Relaxed structures: YSi3

In YSi3, one Y atom in 8 (site 1 of 2) was replaced by Gd, Yb or Ta. All runs used one cell of 32 atoms, in which the atoms and the lattice relaxed.

YSi3 (I4/mmm), relaxed in PBEsol:
{"group": "I4/mmm", "cell": {"a": 7.149, "c": 10.724}, "sites": [["Si", "8i", 0, 0.327, 0], ["Si", "16m", 0.186, 0.186, 0.3871], ["Y", "4d", 0, 0.5, 0.25], ["Y", "4e", 0, 0, 0.1706]]}

Gd substituting for Y (site 1 of 2) in YSi3 (I4/mmm), 1 in 8, spin-polarized, relaxed in PBEsol:
{"group": "P-4m2", "cell": {"a": 7.145, "c": 10.741}, "sites": [["Gd", "1b", 0.5, 0.5, 0], ["Si", "4j", 0, 0.1732, 0.2502], ["Si", "4k", 0.3268, 0.5, 0.2504], ["Si", "8l", 0.1854, 0.3146, 0.8624], ["Si", "8l", 0.1865, 0.3137, 0.6368], ["Y", "1a", 0, 0, 0], ["Y", "1c", 0.5, 0.5, 0.5], ["Y", "1d", 0, 0, 0.5], ["Y", "2g", 0, 0.5, 0.0797], ["Y", "2g", 0, 0.5, 0.4209]]}

Gd substituting for Y (site 1 of 2) in YSi3 (I4/mmm), 1 in 8, spin-polarized, relaxed in r2SCAN:
{"group": "P-4m2", "cell": {"a": 7.21, "c": 10.88}, "sites": [["Gd", "1b", 0.5, 0.5, 0], ["Si", "4j", 0, 0.1713, 0.2503], ["Si", "4k", 0.3287, 0.5, 0.2506], ["Si", "8l", 0.1855, 0.3142, 0.8595], ["Si", "8l", 0.1871, 0.313, 0.6395], ["Y", "1a", 0, 0, 0], ["Y", "1c", 0.5, 0.5, 0.5], ["Y", "1d", 0, 0, 0.5], ["Y", "2g", 0, 0.5, 0.079], ["Y", "2g", 0, 0.5, 0.4221]]}

Gd substituting for Y (site 1 of 2) in YSi3 (I4/mmm), 1 in 8, spin-polarized, relaxed in HSE06:
{"group": "P-4m2", "cell": {"a": 7.195, "c": 10.838}, "sites": [["Gd", "1b", 0.5, 0.5, 0], ["Si", "4j", 0, 0.1711, 0.2504], ["Si", "4k", 0.3288, 0.5, 0.2509], ["Si", "8l", 0.1843, 0.315, 0.8597], ["Si", "8l", 0.1861, 0.314, 0.639], ["Y", "1a", 0, 0, 0], ["Y", "1c", 0.5, 0.5, 0.5], ["Y", "1d", 0, 0, 0.5], ["Y", "2g", 0, 0.5, 0.0799], ["Y", "2g", 0, 0.5, 0.4213]]}

Yb substituting for Y (site 1 of 2) in YSi3 (I4/mmm), 1 in 8, relaxed in PBEsol:
{"group": "P-4m2", "cell": {"a": 7.144, "c": 10.685}, "sites": [["Si", "4j", 0, 0.1731, 0.2496], ["Si", "4k", 0.3276, 0.5, 0.2487], ["Si", "8l", 0.1856, 0.3145, 0.6379], ["Si", "8l", 0.1881, 0.3147, 0.8646], ["Y", "1a", 0, 0, 0], ["Y", "1c", 0.5, 0.5, 0.5], ["Y", "1d", 0, 0, 0.5], ["Y", "2g", 0, 0.5, 0.0797], ["Y", "2g", 0, 0.5, 0.4201], ["Yb", "1b", 0.5, 0.5, 0]]}

Yb substituting for Y (site 1 of 2) in YSi3 (I4/mmm), 1 in 8, relaxed in r2SCAN:
{"group": "P-4m2", "cell": {"a": 7.205, "c": 10.835}, "sites": [["Si", "4j", 0, 0.1711, 0.2497], ["Si", "4k", 0.3294, 0.5, 0.2488], ["Si", "8l", 0.1862, 0.3138, 0.6404], ["Si", "8l", 0.1885, 0.3143, 0.8613], ["Y", "1a", 0, 0, 0], ["Y", "1c", 0.5, 0.5, 0.5], ["Y", "1d", 0, 0, 0.5], ["Y", "2g", 0, 0.5, 0.0783], ["Y", "2g", 0, 0.5, 0.4214], ["Yb", "1b", 0.5, 0.5, 0]]}

Yb substituting for Y (site 1 of 2) in YSi3 (I4/mmm), 1 in 8, relaxed in HSE06:
{"group": "P-4m2", "cell": {"a": 7.191, "c": 10.828}, "sites": [["Si", "4j", 0, 0.1707, 0.2506], ["Si", "4k", 0.3294, 0.5, 0.2501], ["Si", "8l", 0.1856, 0.3156, 0.86], ["Si", "8l", 0.1862, 0.3137, 0.6393], ["Y", "1a", 0, 0, 0], ["Y", "1c", 0.5, 0.5, 0.5], ["Y", "1d", 0, 0, 0.5], ["Y", "2g", 0, 0.5, 0.0794], ["Y", "2g", 0, 0.5, 0.4218], ["Yb", "1b", 0.5, 0.5, 0]]}

Ta substituting for Y (site 1 of 2) in YSi3 (I4/mmm), 1 in 8, relaxed in PBEsol:
{"group": "P-4m2", "cell": {"a": 7.16, "c": 10.462}, "sites": [["Si", "4j", 0, 0.1735, 0.2471], ["Si", "4k", 0.3293, 0.5, 0.245], ["Si", "8l", 0.1842, 0.3173, 0.6434], ["Si", "8l", 0.2021, 0.3121, 0.8788], ["Ta", "1b", 0.5, 0.5, 0], ["Y", "1a", 0, 0, 0], ["Y", "1c", 0.5, 0.5, 0.5], ["Y", "1d", 0, 0, 0.5], ["Y", "2g", 0, 0.5, 0.0789], ["Y", "2g", 0, 0.5, 0.4197]]}

Ta substituting for Y (site 1 of 2) in YSi3 (I4/mmm), 1 in 8, relaxed in r2SCAN:
{"group": "P-4m2", "cell": {"a": 7.225, "c": 10.561}, "sites": [["Si", "4j", 0, 0.172, 0.2465], ["Si", "4k", 0.331, 0.5, 0.2443], ["Si", "8l", 0.183, 0.3185, 0.6473], ["Si", "8l", 0.2066, 0.3103, 0.8785], ["Ta", "1b", 0.5, 0.5, 0], ["Y", "1a", 0, 0, 0], ["Y", "1c", 0.5, 0.5, 0.5], ["Y", "1d", 0, 0, 0.5], ["Y", "2g", 0, 0.5, 0.0769], ["Y", "2g", 0, 0.5, 0.4198]]}

Ta substituting for Y (site 1 of 2) in YSi3 (I4/mmm), 1 in 8, relaxed in HSE06:
{"group": "P-4m2", "cell": {"a": 7.204, "c": 10.537}, "sites": [["Si", "4j", 0, 0.172, 0.2465], ["Si", "4k", 0.3311, 0.5, 0.2443], ["Si", "8l", 0.1828, 0.3186, 0.646], ["Si", "8l", 0.2034, 0.3115, 0.8776], ["Ta", "1b", 0.5, 0.5, 0], ["Y", "1a", 0, 0, 0], ["Y", "1c", 0.5, 0.5, 0.5], ["Y", "1d", 0, 0, 0.5], ["Y", "2g", 0, 0.5, 0.0779], ["Y", "2g", 0, 0.5, 0.4191]]}
